Relaxed structures: Nb2Al

In Nb2Al, every Nb atom was replaced by V, Hf or Ta. Each began in the structure of Nb2Al, and the atoms and the lattice relaxed within its symmetry.

Nb2Al (I4/mmm), relaxed in OFR2 (VASP):
{"group": "I4/mmm", "cell": {"a": 3.432, "c": 8.718}, "sites": [["Al", "2a", 0, 0, 0], ["Nb", "4e", 0, 0, 0.3332]]}

V2Al (I4/mmm), relaxed in OFR2 (VASP):
{"group": "I4/mmm", "cell": {"a": 3.1, "c": 8.653}, "sites": [["Al", "2a", 0, 0, 0], ["V", "4e", 0, 0, 0.3174]]}

Hf2Al (I4/mmm), relaxed in PBEsol (our DFT code):
{"group": "I4/mmm", "cell": {"a": 3.31, "c": 10.784}, "sites": [["Al", "2a", 0, 0, 0], ["Hf", "4e", 0, 0, 0.3391]]}

Hf2Al (I4/mmm), relaxed in OFR2 (VASP):
{"group": "I4/mmm", "cell": {"a": 3.322, "c": 10.703}, "sites": [["Al", "2a", 0, 0, 0], ["Hf", "4e", 0, 0, 0.3392]]}

Hf2Al (I4/mmm), relaxed in HSE06 (our DFT code):
{"group": "I4/mmm", "cell": {"a": 3.339, "c": 10.922}, "sites": [["Al", "2a", 0, 0, 0], ["Hf", "4e", 0, 0, 0.3391]]}

Ta2Al (I4/mmm), relaxed in r2SCAN (our DFT code):
{"group": "I4/mmm", "cell": {"a": 3.421, "c": 8.87}, "sites": [["Al", "2a", 0, 0, 0], ["Ta", "4e", 0, 0, 0.3316]]}

Ta2Al (I4/mmm), relaxed in PBEsol (our DFT code):
{"group": "I4/mmm", "cell": {"a": 3.41, "c": 8.785}, "sites": [["Al", "2a", 0, 0, 0], ["Ta", "4e", 0, 0, 0.332]]}

Ta2Al (I4/mmm), relaxed in OFR2 (VASP):
{"group": "I4/mmm", "cell": {"a": 3.41, "c": 8.812}, "sites": [["Al", "2a", 0, 0, 0], ["Ta", "4e", 0, 0, 0.332]]}

Ta2Al (I4/mmm), relaxed in HSE06 (our DFT code):
{"group": "I4/mmm", "cell": {"a": 3.421, "c": 8.894}, "sites": [["Al", "2a", 0, 0, 0], ["Ta", "4e", 0, 0, 0.3302]]}

V2Al (I4/mmm), held on the lattice of Nb2Al, relaxed in r2SCAN (our DFT code):
{"group": "I4/mmm", "cell": {"a": 3.449, "c": 8.785}, "sites": [["Al", "2a", 0, 0, 0], ["V", "4e", 0, 0, 0.3152]]}

V2Al (I4/mmm), held on the lattice of Nb2Al, relaxed in PBEsol (our DFT code):
{"group": "I4/mmm", "cell": {"a": 3.432, "c": 8.68}, "sites": [["Al", "2a", 0, 0, 0], ["V", "4e", 0, 0, 0.3149]]}

V2Al (I4/mmm), held on the lattice of Nb2Al, relaxed in OFR2 (VASP):
{"group": "I4/mmm", "cell": {"a": 3.432, "c": 8.719}, "sites": [["Al", "2a", 0, 0, 0], ["V", "4e", 0, 0, 0.3159]]}

V2Al (I4/mmm), held on the lattice of Nb2Al, relaxed in HSE06 (our DFT code):
{"group": "I4/mmm", "cell": {"a": 3.425, "c": 8.861}, "sites": [["Al", "2a", 0, 0, 0], ["V", "4e", 0, 0, 0.3111]]}
